Crystal record: Y5ScN6 (C2/m)

The starting structure is a calculated one from the Alexandria database (agm006121459).

Method
Our DFT code relaxed the cell in r2SCAN, with our DFT code's soft PAW datasets, plane waves to 500 eV, Gaussian smearing of 0.02 eV. That geometry also served for the hybrid HSE06 (VASP).

Computing times, on virtual CPUs of a shared AMD EPYC server
Method | k-points | One run
r2SCAN (our DFT code) | 5×5×5 | 65 s on 1 CPU
r2SCAN+D3(BJ)+SOC (our DFT code) | 5×5×5 | 67 s on 2 CPUs
TASK (VASP) | 5×5×5 | not given
HISS (our DFT code) | 3×3×3 | 67 s on 1 CPU
HSE06 (VASP) | 3×3×3 | not given
One run is the wall time to compute the 12-atom cell from scratch, at fixed geometry with those k-points, plus any analysis of its bands, orbitals and charges, which differs between methods.

For the thermal conductivity, force constants were fitted to randomly displaced supercells, with k-meshes of their own, for the phonons' Boltzmann equation with three-phonon, four-phonon and isotope scattering. The crystal is perfect, ordered and at its 0 K volume, and conduction and scattering by electrons are left out. With r2SCAN or PBEsol, half of about 90 measured crystals came within a fifth and nine in ten within a factor of 2, not counting the softest and most anharmonic, for which no value is given. Heat that tunnels between modes is added, by Wigner's formula. Where vibrations are sensitive to thermal motion, as here, PBEsol has typically come out a sixth too low. A random alloy can conduct several times less than an ordered one, and tens of times less if its masses differ widely. A learned potential lacks long-range dipole forces, and is typically 10 to 25% from DFT.

Structure
The crystal is monoclinic (C2/m). Its primitive cell in POSCAR format:
Y5ScN6
1.0
2.9617 -5.13 -0.0002
2.9617 5.13 -0.0002
-1.9729 0 5.5814
N Sc Y
6 1 5
Direct
0.2568 0.2568 0.7452
0.7432 0.7432 0.2548
0.9068 0.5818 0.7455
0.0932 0.4182 0.2545
0.4182 0.0932 0.2545
0.5818 0.9068 0.7455
0.5 0.5 0.5
0 0 0
0.665 0.335 0
0.335 0.665 0
0.8331 0.1669 0.5
0.1669 0.8331 0.5

Properties
Band gap (eV): r2SCAN gives 0.54, HSE06 gives 1.08
Formation energy (eV/atom): r2SCAN gives −1.980
Volume per atom (Å³): r2SCAN gives 14.13
Mean lattice thermal conductivity at 300 K (W/(m K)): r2SCAN gives 8.4

In r2SCAN the gap is indirect; the valence edge is mainly N p; the conduction edge is mainly Y d. The hybrid HISS in our DFT code disagrees on the band gap, giving 1.61 eV. PBEsol in our DFT code disagrees on the band gap, giving 0.04 eV.

Stability
At 0 K, r2SCAN finds no imaginary vibration at the zone centre.